Sc2Ni4SiGeP2 (Amm2)

This crystal was built from ScNi2SiP (I4mm) by replacing 50% of the Si by Ge in an ordered pattern.

Structure relaxed by r2SCAN in a DFT program. Relaxed separately: the hybrid HSE06 and PBEsol.

Computing times, on virtual CPUs of a shared AMD EPYC server
Method | k-points | One run
r2SCAN | 7×6×7 | 87 s on 1 CPU
PBEsol | 7×6×7 | 55 s on 1 CPU
r2SCAN+rVV10 | 7×6×7 | 63 s on 1 CPU
HSE06 | 7×6×7 | 76 s on 6 CPUs
PBEsol+DMFT (w2dynamics) | 8×6×8 | not given
One run is the wall time to compute the 10-atom cell from scratch, at fixed geometry with those k-points, plus any analysis of its bands, orbitals and charges, which differs between methods. DMFT's k-points and times are for primitive cells, which can have fewer atoms, and one run covers its bands and all the iterations of its loop.

The properties listed below are for a state with no moment on Ni. The formation energy's elemental references include orthorhombic P. HSE06 tends to make a metal's bands too wide and its moments too large, so a GGA is often nearer to measurement. The density of states is a broadened average over interpolated bands, and can be 20% or more from the value at the Fermi level itself.

Property | Method and value
Formation energy (eV/atom) | r2SCAN gives −0.895, HSE06 gives −0.923, PBEsol gives −0.930
Volume per atom (Å³) | r2SCAN gives 13.54, HSE06 gives 13.51, PBEsol gives 13.35
Bulk modulus (GPa) | HSE06 gives 160, PBEsol gives 162
Density of states within 0.4 eV of E_F (states/eV per atom) | r2SCAN gives 0.50, HSE06 gives 0.33, PBEsol gives 0.52

It has no band gap in r2SCAN, and the states at the Fermi level are mainly Ni d and Sc d. It has none in HSE06 either. Dynamical mean-field theory (PBEsol+DMFT in w2dynamics; U = 8.5 eV and J = 0.93 eV on Ni d; a static U of 2 eV on P p) describes the paramagnet at 600 K. Such results depend on U and J, and some true Mott insulators stay metals. The paramagnet is a Fermi liquid. It has a mass enhancement of 1.1 and no large unscreened d moment.

At 0 K, r2SCAN finds no imaginary vibration at the zone centre.

The crystal is orthorhombic (Amm2). Its primitive cell in JSON:
{"lattice_angstrom": [[3.7671, 3.7671, 0.0], [-3.7766, 3.7766, 0.0], [-1.8836, -1.8836, 4.7602]], "species": ["Ge", "Si", "P", "P", "Sc", "Sc", "Ni", "Ni", "Ni", "Ni"], "fractional": [[0.6197, 0.0, 0.2393], [0.1215, 0.5, 0.243], [0.8844, 0.5, 0.7689], [0.3762, 0.0, 0.7524], [0.9992, 0.0, 0.9984], [0.4976, 0.5, 0.9952], [0.5032, 0.2557, 0.513], [0.0098, 0.7443, 0.513], [0.0098, 0.2557, 0.513], [0.5032, 0.7443, 0.513]]}